Monoclinic Ba2La2TeS3 from first principles

Ba2La2TeS3 was modelled from BaLaTe2 (R-3m) by replacing 75% of the Te by S in an ordered pattern.

How was it computed?
The geometry is from r2SCAN (500 eV cutoff) under symmetry constraints. Values from PBEsol and the machine-learned potential PET-OMAD-S follow a separate relaxation.

Computing times, on virtual CPUs of a shared AMD EPYC server
Method | k-points | One run
r2SCAN | 9×5×9 | 4 min on 1 CPU
PBEsol | 9×5×9 | 2.4 min on 1 CPU
PET-OMAD-S | n/a | under 1 s on 1 CPU
One run is the wall time to compute the 8-atom cell from scratch, at fixed geometry with those k-points, plus any analysis of its bands, orbitals and charges, which differs between methods.

The formation energy's elemental references include the S8 molecule. The density of states is a broadened average over interpolated bands, and can be 20% or more from the value at the Fermi level itself.

Where are the atoms?
The crystal is monoclinic (Cm). Its primitive cell in JSON:
{"lattice_angstrom": [[2.1959, 3.8035, 0.0], [6.618, -3.8209, 0.0004], [-2.2013, -1.2647, -7.3826]], "species": ["S", "S", "S", "Te", "Ba", "Ba", "La", "La"], "fractional": [[0.6424, 0.8778, 0.2848], [0.1309, 0.3799, 0.2619], [0.8599, 0.6191, 0.7197], [0.3666, 0.122, 0.7332], [0.0119, 0.989, 0.0238], [0.5023, 0.5166, 0.0046], [0.7396, 0.2628, 0.4791], [0.2464, 0.7329, 0.4928]]}

What is known of its stability?
At 0 K, r2SCAN finds no imaginary vibration at the zone centre. Its r2SCAN energy of mixing from BaLaTe2 and BaLaS2 in the R-3m structure is +38 meV/atom.

What does the calculation predict?
Method | Formation energy (eV/atom) | Volume per atom (Å³) | Bulk modulus (GPa) | Density of states within 0.4 eV of E_F (states/eV per atom)
r2SCAN | −2.266 | 30.97 | n/a | 0.45
PBEsol | −2.021 | 29.55 | 58 | 0.44
PET-OMAD-S | −1.902 | 29.58 | 56 | n/a

It has no band gap in r2SCAN, and the states at the Fermi level are mainly La d and Ba d.